Relaxed structures: Co3CuAl3

A uniaxial stress strained Co3CuAl3 along [0001]. Positive strain is tensile. Indices refer to the conventional cell of the ordered crystal (R3m). The atoms and the rest of the lattice relaxed, so that the only stress is the imposed one.

Co3CuAl3 (R3m), spin-polarized, relaxed in r2SCAN (doubtful):
{"group": "R3m", "cell": {"a": 2.665, "c": 42.647}, "sites": [["Al", "3a", 0, 0, 0.5716], ["Al", "3a", 0, 0, 0.7168], ["Al", "3a", 0, 0, 0.9943], ["Co", "3a", 0, 0, 0.1458], ["Co", "3a", 0, 0, 0.2833], ["Co", "3a", 0, 0, 0.8568], ["Cu", "3a", 0, 0, 0.4314]]}

Co3CuAl3 (R3m), -1.5% uniaxial strain along [0001], spin-polarized, relaxed in PBEsol (doubtful):
{"group": "R3m", "cell": {"a": 2.664, "c": 41.655}, "sites": [["Al", "3a", 0, 0, 0.5708], ["Al", "3a", 0, 0, 0.7172], ["Al", "3a", 0, 0, 0.9941], ["Co", "3a", 0, 0, 0.1464], ["Co", "3a", 0, 0, 0.2828], ["Co", "3a", 0, 0, 0.8566], ["Cu", "3a", 0, 0, 0.432]]}

Co3CuAl3 (R3m), -1.5% uniaxial strain along [0001], spin-polarized, relaxed in r2SCAN (doubtful):
{"group": "R3m", "cell": {"a": 2.674, "c": 42.007}, "sites": [["Al", "3a", 0, 0, 0.5716], ["Al", "3a", 0, 0, 0.7168], ["Al", "3a", 0, 0, 0.9945], ["Co", "3a", 0, 0, 0.1457], ["Co", "3a", 0, 0, 0.2834], ["Co", "3a", 0, 0, 0.8567], ["Cu", "3a", 0, 0, 0.4312]]}

Co3CuAl3 (R3m), +1.5% uniaxial strain along [0001], spin-polarized, relaxed in PBEsol (doubtful):
{"group": "R3m", "cell": {"a": 2.645, "c": 42.924}, "sites": [["Al", "3a", 0, 0, 0.0066], ["Al", "3a", 0, 0, 0.2827], ["Al", "3a", 0, 0, 0.4292], ["Co", "3a", 0, 0, 0.1432], ["Co", "3a", 0, 0, 0.7177], ["Co", "3a", 0, 0, 0.8531], ["Cu", "3a", 0, 0, 0.5675]]}

Co3CuAl3 (R3m), +1.5% uniaxial strain along [0001], spin-polarized, relaxed in r2SCAN (doubtful):
{"group": "R3m", "cell": {"a": 2.657, "c": 43.286}, "sites": [["Al", "3a", 0, 0, 0.0059], ["Al", "3a", 0, 0, 0.2832], ["Al", "3a", 0, 0, 0.4284], ["Co", "3a", 0, 0, 0.1432], ["Co", "3a", 0, 0, 0.7168], ["Co", "3a", 0, 0, 0.854], ["Cu", "3a", 0, 0, 0.5685]]}

Co3CuAl3 (R3m), +3% uniaxial strain along [0001], spin-polarized, relaxed in PBEsol (doubtful):
{"group": "R3m", "cell": {"a": 2.637, "c": 43.558}, "sites": [["Al", "3a", 0, 0, 0.007], ["Al", "3a", 0, 0, 0.2826], ["Al", "3a", 0, 0, 0.4293], ["Co", "3a", 0, 0, 0.1431], ["Co", "3a", 0, 0, 0.718], ["Co", "3a", 0, 0, 0.8528], ["Cu", "3a", 0, 0, 0.5671]]}

Co3CuAl3 (R3m), +3% uniaxial strain along [0001], spin-polarized, relaxed in r2SCAN (doubtful):
{"group": "R3m", "cell": {"a": 2.651, "c": 43.926}, "sites": [["Al", "3a", 0, 0, 0.0053], ["Al", "3a", 0, 0, 0.2828], ["Al", "3a", 0, 0, 0.4292], ["Co", "3a", 0, 0, 0.1434], ["Co", "3a", 0, 0, 0.7171], ["Co", "3a", 0, 0, 0.854], ["Cu", "3a", 0, 0, 0.5682]]}

Co3CuAl3 (R3m), +3% uniaxial strain along [0001], other dimensions held, spin-polarized, relaxed in PBEsol (doubtful):
{"group": "R3m", "cell": {"a": 2.654, "c": 43.558}, "sites": [["Al", "3a", 0, 0, 0.0071], ["Al", "3a", 0, 0, 0.2826], ["Al", "3a", 0, 0, 0.4293], ["Co", "3a", 0, 0, 0.1432], ["Co", "3a", 0, 0, 0.718], ["Co", "3a", 0, 0, 0.8528], ["Cu", "3a", 0, 0, 0.5671]]}

Co3CuAl3 (R3m), +3% uniaxial strain along [0001], other dimensions held, spin-polarized, relaxed in r2SCAN (doubtful):
{"group": "R3m", "cell": {"a": 2.665, "c": 43.926}, "sites": [["Al", "3a", 0, 0, 0.0053], ["Al", "3a", 0, 0, 0.2827], ["Al", "3a", 0, 0, 0.4293], ["Co", "3a", 0, 0, 0.1435], ["Co", "3a", 0, 0, 0.7171], ["Co", "3a", 0, 0, 0.854], ["Cu", "3a", 0, 0, 0.5682]]}
